Sn2AsF (Pmn21)

This crystal was derived from Sn2PF (Pmn21; itself made from SnS by substitution) by replacing P by As.

How was it computed?
Structure relaxed by rev-vdW-DF2 in the program VASP. Also run on that structure: the hybrid HSE06@PBE (GPAW) and r2SCAN (GPAW).

Computing times, on virtual CPUs of a shared server
Method | k-points | One run
rev-vdW-DF2 (VASP) | 6×3×5 | not given
r2SCAN (GPAW) | 6×3×5 | 5.2 min on 6 CPUs
HSE06@PBE (GPAW) | 4×2×3 | 3.4 min on 2 CPUs
One run is the wall time to compute the 8-atom cell from scratch, at fixed geometry with those k-points, plus any analysis of its bands, orbitals and charges, which differs between methods.

A machine-learned potential finds that this structure, once disturbed, distorts and gains at least 28 meV per atom. The HSE06@PBE k-mesh misses a band edge, which was reached by a step of 0.54 eV along the rev-vdW-DF2 bands. In rev-vdW-DF2, the conduction edge lies off the points of symmetry and was only roughly located, which at times puts the electron mass 10% or more off. A review of the runs doubts the band gap from HSE06@PBE (GPAW), as the step to a band edge, which was taken from another method's bands, may not hold here.

Where are the atoms?
Orthorhombic, Pmn21 (No. 31), with a = 3.990 Å, b = 9.844 Å, c = 5.166 Å
F 2a (0, 0.917, 0.598)
As 2a (0, 0.382, 0.974)
Sn 2a (0, 0.154, 0.295), 2a (0, 0.645, 0.132)

What does the calculation predict?
Property | Method and value
Band gap (eV) | rev-vdW-DF2 gives 0.30, HSE06@PBE gives 0.67, r2SCAN gives 0.44
Formation energy (eV/atom) | rev-vdW-DF2 gives −0.829
Volume per atom (Å³) | rev-vdW-DF2 gives 25.36
Harmonic-mean electron mass (m_e) | rev-vdW-DF2 gives 0.224

In rev-vdW-DF2 the gap is indirect; the valence edge is mainly As p and Sn p; the conduction edge is mainly Sn p.